Relaxed structures: Pd2In

In Pd2In, every In atom was replaced by Al, Ga or Cd. Each began in the structure of Pd2In, and the atoms and the lattice relaxed within its symmetry.

Pd2In (C2/m), relaxed in PBEsol (our DFT code):
{"group": "C2/m", "cell": {"a": 8.608, "b": 4.104, "c": 5.629, "beta": 103.03}, "sites": [["In", "4i", 0.1538, 0.5, 0.3031], ["Pd", "2a", 0, 0, 0], ["Pd", "2c", 0, 0, 0.5], ["Pd", "4i", 0.1718, 0.5, 0.8168]]}

Pd2In (C2/m), relaxed in BEEF-vdW (VASP):
{"group": "C2/m", "cell": {"a": 8.814, "b": 4.216, "c": 5.777, "beta": 102.7}, "sites": [["In", "4i", 0.1533, 0.5, 0.3007], ["Pd", "2a", 0, 0, 0], ["Pd", "2c", 0, 0, 0.5], ["Pd", "4i", 0.172, 0.5, 0.8145]]}

Pd2In (C2/m), relaxed in r2SCAN+SOC (our DFT code):
{"group": "C2/m", "cell": {"a": 8.652, "b": 4.134, "c": 5.67, "beta": 102.72}, "sites": [["In", "4i", 0.1534, 0.5, 0.3018], ["Pd", "2a", 0, 0, 0], ["Pd", "2c", 0, 0, 0.5], ["Pd", "4i", 0.1721, 0.5, 0.815]]}

Pd2In (C2/m), relaxed in HSE06 (our DFT code):
{"group": "C2/m", "cell": {"a": 8.638, "b": 4.144, "c": 5.678, "beta": 102.45}, "sites": [["In", "4i", 0.1529, 0.5, 0.2996], ["Pd", "2a", 0, 0, 0], ["Pd", "2c", 0, 0, 0.5], ["Pd", "4i", 0.172, 0.5, 0.8131]]}

Pd2In (C2/m), relaxed in HISS (our DFT code):
{"group": "C2/m", "cell": {"a": 8.581, "b": 4.149, "c": 5.662, "beta": 102.0}, "sites": [["In", "4i", 0.1531, 0.5, 0.2989], ["Pd", "2a", 0, 0, 0], ["Pd", "2c", 0, 0, 0.5], ["Pd", "4i", 0.172, 0.5, 0.8116]]}

Pd2Al (C2/m), relaxed in r2SCAN (our DFT code):
{"group": "C2/m", "cell": {"a": 8.233, "b": 3.928, "c": 5.446, "beta": 100.33}, "sites": [["Al", "4i", 0.1507, 0.5, 0.3013], ["Pd", "2a", 0, 0, 0], ["Pd", "2c", 0, 0, 0.5], ["Pd", "4i", 0.1767, 0.5, 0.8008]]}

Pd2Al (C2/m), relaxed in PBEsol (our DFT code):
{"group": "C2/m", "cell": {"a": 8.223, "b": 3.909, "c": 5.413, "beta": 100.82}, "sites": [["Al", "4i", 0.1505, 0.5, 0.2998], ["Pd", "2a", 0, 0, 0], ["Pd", "2c", 0, 0, 0.5], ["Pd", "4i", 0.1761, 0.5, 0.8026]]}

Pd2Al (C2/m), relaxed in BEEF-vdW (VASP):
{"group": "C2/m", "cell": {"a": 8.326, "b": 3.99, "c": 5.527, "beta": 99.45}, "sites": [["Al", "4i", 0.1484, 0.5, 0.2971], ["Pd", "2a", 0, 0, 0], ["Pd", "2c", 0, 0, 0.5], ["Pd", "4i", 0.178, 0.5, 0.7968]]}

Pd2Al (C2/m), relaxed in r2SCAN+SOC (our DFT code):
{"group": "C2/m", "cell": {"a": 8.232, "b": 3.928, "c": 5.445, "beta": 100.35}, "sites": [["Al", "4i", 0.1509, 0.5, 0.3015], ["Pd", "2a", 0, 0, 0], ["Pd", "2c", 0, 0, 0.5], ["Pd", "4i", 0.1766, 0.5, 0.801]]}

Pd2Al (C2/m), relaxed in HSE06 (our DFT code):
{"group": "C2/m", "cell": {"a": 8.171, "b": 3.939, "c": 5.457, "beta": 99.06}, "sites": [["Al", "4i", 0.1476, 0.5, 0.2946], ["Pd", "2a", 0, 0, 0], ["Pd", "2c", 0, 0, 0.5], ["Pd", "4i", 0.1779, 0.5, 0.795]]}

Pd2Al (C2/m), relaxed in HISS (our DFT code):
{"group": "C2/m", "cell": {"a": 8.134, "b": 3.937, "c": 5.456, "beta": 98.58}, "sites": [["Al", "4i", 0.1471, 0.5, 0.2935], ["Pd", "2a", 0, 0, 0], ["Pd", "2c", 0, 0, 0.5], ["Pd", "4i", 0.1783, 0.5, 0.7934]]}

Pd2Ga (C2/m), relaxed in PBEsol (our DFT code):
{"group": "C2/m", "cell": {"a": 8.313, "b": 3.879, "c": 5.443, "beta": 99.82}, "sites": [["Ga", "4i", 0.1447, 0.5, 0.2929], ["Pd", "2a", 0, 0, 0], ["Pd", "2c", 0, 0, 0.5], ["Pd", "4i", 0.1792, 0.5, 0.799]]}

Pd2Ga (C2/m), relaxed in BEEF-vdW (VASP):
{"group": "C2/m", "cell": {"a": 8.526, "b": 3.956, "c": 5.579, "beta": 98.61}, "sites": [["Ga", "4i", 0.1407, 0.5, 0.287], ["Pd", "2a", 0, 0, 0], ["Pd", "2c", 0, 0, 0.5], ["Pd", "4i", 0.1819, 0.5, 0.794]]}

Pd2Ga (C2/m), relaxed in r2SCAN+SOC (our DFT code):
{"group": "C2/m", "cell": {"a": 8.381, "b": 3.884, "c": 5.486, "beta": 98.84}, "sites": [["Ga", "4i", 0.1412, 0.5, 0.2895], ["Pd", "2a", 0, 0, 0], ["Pd", "2c", 0, 0, 0.5], ["Pd", "4i", 0.1819, 0.5, 0.7947]]}

Pd2Ga (C2/m), relaxed in HSE06 (our DFT code):
{"group": "C2/m", "cell": {"a": 8.371, "b": 3.89, "c": 5.495, "beta": 98.44}, "sites": [["Ga", "4i", 0.1403, 0.5, 0.2874], ["Pd", "2a", 0, 0, 0], ["Pd", "2c", 0, 0, 0.5], ["Pd", "4i", 0.1819, 0.5, 0.7932]]}

Pd2Ga (C2/m), relaxed in HISS (our DFT code):
{"group": "C2/m", "cell": {"a": 8.393, "b": 3.857, "c": 5.492, "beta": 97.75}, "sites": [["Ga", "4i", 0.1375, 0.5, 0.285], ["Pd", "2a", 0, 0, 0], ["Pd", "2c", 0, 0, 0.5], ["Pd", "4i", 0.184, 0.5, 0.7906]]}

Pd2Cd (C2/m), relaxed in PBEsol (our DFT code):
{"group": "C2/m", "cell": {"a": 8.499, "b": 4.125, "c": 5.554, "beta": 102.92}, "sites": [["Cd", "4i", 0.1602, 0.5, 0.3198], ["Pd", "2a", 0, 0, 0], ["Pd", "2c", 0, 0, 0.5], ["Pd", "4i", 0.1696, 0.5, 0.8297]]}

Pd2Cd (C2/m), relaxed in BEEF-vdW (VASP):
{"group": "C2/m", "cell": {"a": 8.682, "b": 4.28, "c": 5.712, "beta": 101.82}, "sites": [["Cd", "4i", 0.1597, 0.5, 0.317], ["Pd", "2a", 0, 0, 0], ["Pd", "2c", 0, 0, 0.5], ["Pd", "4i", 0.1697, 0.5, 0.827]]}

Pd2Cd (C2/m), relaxed in r2SCAN+SOC (our DFT code):
{"group": "C2/m", "cell": {"a": 8.516, "b": 4.184, "c": 5.589, "beta": 102.03}, "sites": [["Cd", "4i", 0.1597, 0.5, 0.3174], ["Pd", "2a", 0, 0, 0], ["Pd", "2c", 0, 0, 0.5], ["Pd", "4i", 0.1697, 0.5, 0.8269]]}

Pd2Cd (C2/m), relaxed in HSE06 (our DFT code):
{"group": "C2/m", "cell": {"a": 8.428, "b": 4.231, "c": 5.611, "beta": 100.25}, "sites": [["Cd", "4i", 0.1595, 0.5, 0.3153], ["Pd", "2a", 0, 0, 0], ["Pd", "2c", 0, 0, 0.5], ["Pd", "4i", 0.1698, 0.5, 0.8253]]}

Pd2Cd (C2/m), held on the lattice of Pd2In, relaxed in r2SCAN (our DFT code):
{"group": "C2/m", "cell": {"a": 8.653, "b": 4.135, "c": 5.671, "beta": 102.7}, "sites": [["Cd", "4i", 0.1586, 0.5, 0.317], ["Pd", "2a", 0, 0, 0], ["Pd", "2c", 0, 0, 0.5], ["Pd", "4i", 0.1702, 0.5, 0.828]]}

Pd2Cd (C2/m), held on the lattice of Pd2In, relaxed in PBEsol (our DFT code):
{"group": "C2/m", "cell": {"a": 8.608, "b": 4.104, "c": 5.629, "beta": 103.03}, "sites": [["Cd", "4i", 0.1594, 0.5, 0.3192], ["Pd", "2a", 0, 0, 0], ["Pd", "2c", 0, 0, 0.5], ["Pd", "4i", 0.1699, 0.5, 0.8303]]}

Pd2Cd (C2/m), held on the lattice of Pd2In, relaxed in BEEF-vdW (VASP):
{"group": "C2/m", "cell": {"a": 8.814, "b": 4.216, "c": 5.777, "beta": 102.7}, "sites": [["Cd", "4i", 0.1588, 0.5, 0.317], ["Pd", "2a", 0, 0, 0], ["Pd", "2c", 0, 0, 0.5], ["Pd", "4i", 0.1701, 0.5, 0.8282]]}

Pd2Cd (C2/m), held on the lattice of Pd2In, relaxed in r2SCAN+SOC (our DFT code):
{"group": "C2/m", "cell": {"a": 8.652, "b": 4.134, "c": 5.67, "beta": 102.72}, "sites": [["Cd", "4i", 0.1587, 0.5, 0.3171], ["Pd", "2a", 0, 0, 0], ["Pd", "2c", 0, 0, 0.5], ["Pd", "4i", 0.1702, 0.5, 0.8281]]}

Pd2Cd (C2/m), held on the lattice of Pd2In, relaxed in HSE06 (our DFT code):
{"group": "C2/m", "cell": {"a": 8.637, "b": 4.144, "c": 5.679, "beta": 102.45}, "sites": [["Cd", "4i", 0.1581, 0.5, 0.3151], ["Pd", "2a", 0, 0, 0], ["Pd", "2c", 0, 0, 0.5], ["Pd", "4i", 0.1702, 0.5, 0.8262]]}

Pd2Cd (C2/m), held on the lattice of Pd2In, relaxed in HISS (our DFT code):
{"group": "C2/m", "cell": {"a": 8.579, "b": 4.149, "c": 5.662, "beta": 101.99}, "sites": [["Cd", "4i", 0.158, 0.5, 0.314], ["Pd", "2a", 0, 0, 0], ["Pd", "2c", 0, 0, 0.5], ["Pd", "4i", 0.1702, 0.5, 0.8241]]}
